Relaxed structures: BiSbTe3

In BiSbTe3 at 8 GPa, every Te atom was replaced by S or Se. Each began in the structure of BiSbTe3, and the atoms and the lattice relaxed at 8 GPa within its symmetry.

BiSbTe3 (R3m), at 8 GPa, relaxed in PBEsol (VASP):
{"group": "R3m", "cell": {"a": 3.996, "c": 29.813}, "sites": [["Bi", "3a", 0, 0, 0.8037], ["Sb", "3a", 0, 0, 0.4036], ["Te", "3a", 0, 0, 0.0065], ["Te", "3a", 0, 0, 0.2046], ["Te", "3a", 0, 0, 0.6065]]}

BiSbTe3 (R3m), at 8 GPa, relaxed in LDA (CP2K) (doubtful: it relaxed to a cell whose proportions differ from the given one's by over 8%):
{"group": "R3m", "cell": {"a": 4.175, "c": 27.721}, "sites": [["Bi", "3a", 0, 0, 0.1979], ["Sb", "3a", 0, 0, 0.5947], ["Te", "3a", 0, 0, 0.3935], ["Te", "3a", 0, 0, 0.7954], ["Te", "3a", 0, 0, 0.9936]]}

BiSbS3 (R3m), at 8 GPa, relaxed in PBEsol (VASP):
{"group": "R3m", "cell": {"a": 3.71, "c": 25.415}, "sites": [["Bi", "3a", 0, 0, 0.8166], ["S", "3a", 0, 0, 0.2159], ["S", "3a", 0, 0, 0.6083], ["S", "3a", 0, 0, 0.9951], ["Sb", "3a", 0, 0, 0.3891]]}

BiSbS3 (R3m), at 8 GPa, relaxed in LDA (CP2K):
{"group": "R3m", "cell": {"a": 3.704, "c": 25.228}, "sites": [["Bi", "3a", 0, 0, 0.1833], ["S", "3a", 0, 0, 0.0051], ["S", "3a", 0, 0, 0.3929], ["S", "3a", 0, 0, 0.7832], ["Sb", "3a", 0, 0, 0.6105]]}

BiSbSe3 (R3m), at 8 GPa, relaxed in PBEsol (VASP):
{"group": "R3m", "cell": {"a": 3.896, "c": 26.344}, "sites": [["Bi", "3a", 0, 0, 0.811], ["Sb", "3a", 0, 0, 0.3956], ["Se", "3a", 0, 0, 0.2108], ["Se", "3a", 0, 0, 0.6077], ["Se", "3a", 0, 0, 0.9999]]}

BiSbSe3 (R3m), at 8 GPa, relaxed in LDA (CP2K):
{"group": "R3m", "cell": {"a": 3.908, "c": 25.933}, "sites": [["Bi", "3a", 0, 0, 0.1894], ["Sb", "3a", 0, 0, 0.6036], ["Se", "3a", 0, 0, 0.0002], ["Se", "3a", 0, 0, 0.393], ["Se", "3a", 0, 0, 0.7888]]}
